Relaxed structures: Sc3InN4

One point defect at a time was put into Sc3InN4: N vacancy (next to 1 In and 5 Sc); N interstitial. The perfect cell has 32 atoms. Its lattice was held, and the atoms relaxed.

Sc3InN4 (Cmmm), relaxed in PBEsol (VASP):
{"group": "Cmmm", "cell": {"a": 6.355, "b": 9.079, "c": 3.203}, "sites": [["In", "2a", 0, 0, 0], ["N", "4h", 0.2416, 0.5, 0.5], ["N", "4i", 0, 0.257, 0], ["Sc", "2b", 0, 0.5, 0], ["Sc", "4f", 0.25, 0.25, 0.5]]}

A neutral N vacancy (next to 1 In and 5 Sc) in Sc3InN4 (Cmmm), 32-atom cell, spin-polarized, relaxed in PBEsol (VASP):
{"group": "Fmm2", "cell": {"a": 6.406, "b": 12.71, "c": 18.157}, "sites": [["In", "4a", 0, 0, 0.0007], ["In", "4a", 0, 0, 0.4876], ["In", "8c", 0, 0.2494, 0.2494], ["N", "4a", 0, 0, 0.1291], ["N", "4a", 0, 0, 0.6276], ["N", "4a", 0, 0, 0.8726], ["N", "8c", 0, 0.2491, 0.3793], ["N", "8c", 0, 0.2493, 0.6223], ["N", "16e", 0.2474, 0.1199, 0.2523], ["N", "16e", 0.2479, 0.1298, 0.0005], ["Sc", "4a", 0, 0, 0.244], ["Sc", "4a", 0, 0, 0.7509], ["Sc", "8c", 0, 0.2485, 0.5014], ["Sc", "16e", 0.2384, 0.1297, 0.8763], ["Sc", "16e", 0.2463, 0.1244, 0.6237]]}

A neutral N interstitial in Sc3InN4 (Cmmm), 32-atom cell, spin-polarized, relaxed in PBEsol (VASP):
33
Lattice="0 0 6.4059 6.3549 0 3.203 0 9.0787 -3.203" pbc="T T T"
Sc 1.556 6.841 -1.601
N 3.177 6.88 0.014
Sc 3.177 8.994 -0.043
Sc 1.559 2.31 1.542
N 1.623 0.033 1.582
N 1.54 4.583 1.584
N 4.815 4.583 1.584
Sc 1.565 6.883 1.57
Sc 4.79 6.883 1.57
N 3.177 1.953 2.98
In 3.177 4.914 3.087
In 0.009 0.042 3.192
In 6.346 0.042 3.192
N 0.008 2.378 3.207
N 6.347 2.378 3.207
Sc 0.02 4.599 3.203
Sc 6.335 4.599 3.203
N 0.009 6.815 3.201
N 6.346 6.815 3.201
N 3.177 7.008 3.187
N 3.177 3.003 3.762
N 1.64 0.04 4.794
N 4.715 0.04 4.794
Sc 1.549 2.283 4.844
Sc 4.805 2.283 4.844
N 1.472 4.678 4.847
N 4.882 4.678 4.847
Sc 4.798 6.841 4.805
In 3.177 4.562 6.337
Sc 3.177 0.052 6.4
N 3.177 2.226 6.433
Sc 4.795 2.31 7.948
N 4.732 0.033 7.988
